TiSnTe4 (Cmc21)

This crystal was modelled from HfSnTe4 (Cmc21) by replacing Hf by Ti.

We optimised the atoms and lattice with plane-wave r2SCAN+rVV10 in VASP, keeping the symmetry. We then ran the hybrid HSE06 (VASP) and BEEF-vdW (VASP) on the result. For comparison we relaxed it with rev-vdW-DF2 (VASP).

Computing times, on virtual CPUs of a shared Intel Xeon server
Method | k-points | One run
r2SCAN+rVV10 (VASP) | 8×8×3 | not given
rev-vdW-DF2 (VASP) | 8×8×3 | not given
BEEF-vdW (VASP) | 8×8×3 | not given
HSE06 (VASP) | 4×4×2 | not given
PBEsol+DMFT (w2dynamics) | 10×10×4 | 14 min on 16 CPUs
One run is the wall time to compute the 12-atom cell from scratch, at fixed geometry with those k-points, plus any analysis of its bands, orbitals and charges, which differs between methods. DMFT's k-points and times are for primitive cells, which can have fewer atoms, and one run covers its bands and all the iterations of its loop.

Spin-orbit coupling is left out of the properties listed below, though the crystal holds Te. BEEF-vdW is a GGA with nonlocal correlation for dispersion forces, fitted with surface chemistry in mind. BEEF-vdW typically makes a semiconductor's gap 0.9 eV too narrow. The density of states is a broadened average over interpolated bands, and can be 20% or more from the value at the Fermi level itself.

Band gap (eV): r2SCAN+rVV10 gives 0.16, HSE06 gives 0.57, rev-vdW-DF2 gives 0.00, BEEF-vdW gives 0.02
Formation energy (eV/atom): r2SCAN+rVV10 gives −0.463, rev-vdW-DF2 gives −0.395
Volume per atom (Å³): r2SCAN+rVV10 gives 30.45, rev-vdW-DF2 gives 29.93
Density of states within 0.4 eV of E_F (states/eV per atom): rev-vdW-DF2 gives 0.32

Dynamical mean-field theory (PBEsol+DMFT in w2dynamics; U = 3.7 eV and J = 0.57 eV on Ti d; a static U of 2 eV on Te p) describes the paramagnet at 600 K. Such results depend on U and J, and some true Mott insulators stay metals. The paramagnet is a Fermi liquid. It has a mass enhancement of 1.1 and no large unscreened d moment.

Orthorhombic, Cmc21 (No. 36), with a = 3.980 Å, b = 16.273 Å, c = 11.281 Å
Sn 4a (0, 0.7259, 0.3164)
Te 4a (0, 0.1093, 0.2604), 4a (0, 0.2297, 0.5679), 4a (0, 0.3966, 0.3167), 4a (0, 0.5238, 0.0278)
Ti 4a (0, 0.1508, 0.9978)